Relaxed structures: Cu2HgZrS2Te2

A uniaxial stress strained Cu2HgZrS2Te2 along [001]. Positive strain is tensile. Indices refer to the conventional cell of the ordered crystal (C2). The atoms and the rest of the lattice relaxed, so that the only stress is the imposed one.

Cu2HgZrS2Te2 (C2), relaxed in HSE06 (VASP):
{"group": "C2", "cell": {"a": 13.149, "b": 5.906, "c": 5.921, "beta": 116.19}, "sites": [["Cu", "4c", 0.2484, 0.9973, 0.2999], ["Hg", "2a", 0, 0.4887, 0], ["S", "4c", 0.1343, 0.2445, 0.3938], ["Te", "4c", 0.1415, 0.7612, 0.8802], ["Zr", "2b", 0, 0.046, 0.5]]}

Cu2HgZrS2Te2 (C2), relaxed in PBEsol (VASP):
{"group": "C2", "cell": {"a": 13.177, "b": 5.704, "c": 5.835, "beta": 116.27}, "sites": [["Cu", "4c", 0.2486, 0.4968, 0.7044], ["Hg", "2a", 0, 0.4714, 0], ["S", "4c", 0.1427, 0.243, 0.3978], ["Te", "4c", 0.1393, 0.763, 0.8787], ["Zr", "2b", 0, 0.0637, 0.5]]}

Cu2HgZrS2Te2 (C2), -0.75% uniaxial strain along [001], relaxed in HSE06 (VASP):
{"group": "C2", "cell": {"a": 13.159, "b": 5.927, "c": 5.875, "beta": 115.96}, "sites": [["Cu", "4c", 0.2478, 0.9973, 0.2998], ["Hg", "2a", 0, 0.489, 0], ["S", "4c", 0.1342, 0.2449, 0.3943], ["Te", "4c", 0.1416, 0.7608, 0.8801], ["Zr", "2b", 0, 0.0455, 0.5]]}

Cu2HgZrS2Te2 (C2), -0.75% uniaxial strain along [001], relaxed in PBEsol (VASP):
{"group": "C2", "cell": {"a": 13.18, "b": 5.733, "c": 5.787, "beta": 116.0}, "sites": [["Cu", "4c", 0.2498, 0.9977, 0.2948], ["Hg", "2a", 0, 0.471, 0], ["S", "4c", 0.1426, 0.2444, 0.3998], ["Te", "4c", 0.1395, 0.7618, 0.8787], ["Zr", "2b", 0, 0.0617, 0.5]]}

Cu2HgZrS2Te2 (C2), -0.75% uniaxial strain along [001], relaxed in r2SCAN (VASP):
{"group": "C2", "cell": {"a": 13.198, "b": 5.865, "c": 5.84, "beta": 115.81}, "sites": [["Cu", "4c", 0.2481, 0.998, 0.2982], ["Hg", "2a", 0, 0.4809, 0], ["S", "4c", 0.1395, 0.2449, 0.3999], ["Te", "4c", 0.1413, 0.7612, 0.8805], ["Zr", "2b", 0, 0.0514, 0.5]]}

Cu2HgZrS2Te2 (C2), -1.5% uniaxial strain along [001], relaxed in HSE06 (VASP):
{"group": "C2", "cell": {"a": 13.186, "b": 5.941, "c": 5.831, "beta": 115.76}, "sites": [["Cu", "4c", 0.2472, 0.9972, 0.2999], ["Hg", "2a", 0, 0.4896, 0], ["S", "4c", 0.1341, 0.2451, 0.3946], ["Te", "4c", 0.1416, 0.7603, 0.8796], ["Zr", "2b", 0, 0.0456, 0.5]]}

Cu2HgZrS2Te2 (C2), -1.5% uniaxial strain along [001], relaxed in PBEsol (VASP):
{"group": "C2", "cell": {"a": 13.179, "b": 5.761, "c": 5.743, "beta": 115.74}, "sites": [["Cu", "4c", 0.2481, 0.9986, 0.2941], ["Hg", "2a", 0, 0.4708, 0], ["S", "4c", 0.1425, 0.2458, 0.4018], ["Te", "4c", 0.1397, 0.7607, 0.8787], ["Zr", "2b", 0, 0.0598, 0.5]]}

Cu2HgZrS2Te2 (C2), -1.5% uniaxial strain along [001], relaxed in r2SCAN (VASP):
{"group": "C2", "cell": {"a": 13.209, "b": 5.883, "c": 5.796, "beta": 115.57}, "sites": [["Cu", "4c", 0.2478, 0.9981, 0.2985], ["Hg", "2a", 0, 0.4812, 0], ["S", "4c", 0.1394, 0.2452, 0.4003], ["Te", "4c", 0.1414, 0.7609, 0.8804], ["Zr", "2b", 0, 0.0508, 0.5]]}

Cu2HgZrS2Te2 (C2), -2.25% uniaxial strain along [001], relaxed in HSE06 (VASP):
{"group": "C2", "cell": {"a": 13.193, "b": 5.963, "c": 5.787, "beta": 115.53}, "sites": [["Cu", "4c", 0.2466, 0.9975, 0.2999], ["Hg", "2a", 0, 0.4898, 0], ["S", "4c", 0.1341, 0.2457, 0.3953], ["Te", "4c", 0.1417, 0.7599, 0.8795], ["Zr", "2b", 0, 0.0448, 0.5]]}

Cu2HgZrS2Te2 (C2), -2.25% uniaxial strain along [001], relaxed in PBEsol (VASP):
{"group": "C2", "cell": {"a": 13.184, "b": 5.786, "c": 5.699, "beta": 115.5}, "sites": [["Cu", "4c", 0.2471, 0.9992, 0.2937], ["Hg", "2a", 0, 0.4704, 0], ["S", "4c", 0.1424, 0.2468, 0.4034], ["Te", "4c", 0.1398, 0.7599, 0.8787], ["Zr", "2b", 0, 0.0585, 0.5]]}

Cu2HgZrS2Te2 (C2), -2.25% uniaxial strain along [001], relaxed in r2SCAN (VASP):
{"group": "C2", "cell": {"a": 13.217, "b": 5.905, "c": 5.752, "beta": 115.34}, "sites": [["Cu", "4c", 0.2472, 0.9983, 0.2981], ["Hg", "2a", 0, 0.4811, 0], ["S", "4c", 0.1394, 0.2458, 0.4011], ["Te", "4c", 0.1413, 0.7605, 0.8801], ["Zr", "2b", 0, 0.0504, 0.5]]}

Cu2HgZrS2Te2 (C2), -2.25% uniaxial strain along [001], other dimensions held, relaxed in HSE06 (VASP):
{"group": "C2", "cell": {"a": 13.089, "b": 5.909, "c": 5.787, "beta": 115.68}, "sites": [["Cu", "4c", 0.247, 0.9976, 0.2994], ["Hg", "2a", 0, 0.4868, 0], ["S", "4c", 0.1349, 0.2465, 0.3949], ["Te", "4c", 0.1418, 0.76, 0.8803], ["Zr", "2b", 0, 0.0457, 0.5]]}

Cu2HgZrS2Te2 (C2), -2.25% uniaxial strain along [001], other dimensions held, relaxed in PBEsol (VASP):
{"group": "C2", "cell": {"a": 13.117, "b": 5.709, "c": 5.699, "beta": 115.7}, "sites": [["Cu", "4c", 0.2484, 0.9984, 0.2922], ["Hg", "2a", 0, 0.4665, 0], ["S", "4c", 0.1437, 0.2463, 0.4015], ["Te", "4c", 0.1388, 0.7606, 0.8779], ["Zr", "2b", 0, 0.0635, 0.5]]}

Cu2HgZrS2Te2 (C2), -2.25% uniaxial strain along [001], other dimensions held, relaxed in r2SCAN (VASP):
{"group": "C2", "cell": {"a": 13.13, "b": 5.844, "c": 5.752, "beta": 115.52}, "sites": [["Cu", "4c", 0.2477, 0.9987, 0.297], ["Hg", "2a", 0, 0.477, 0], ["S", "4c", 0.1403, 0.2464, 0.4007], ["Te", "4c", 0.141, 0.7606, 0.8807], ["Zr", "2b", 0, 0.0522, 0.5]]}
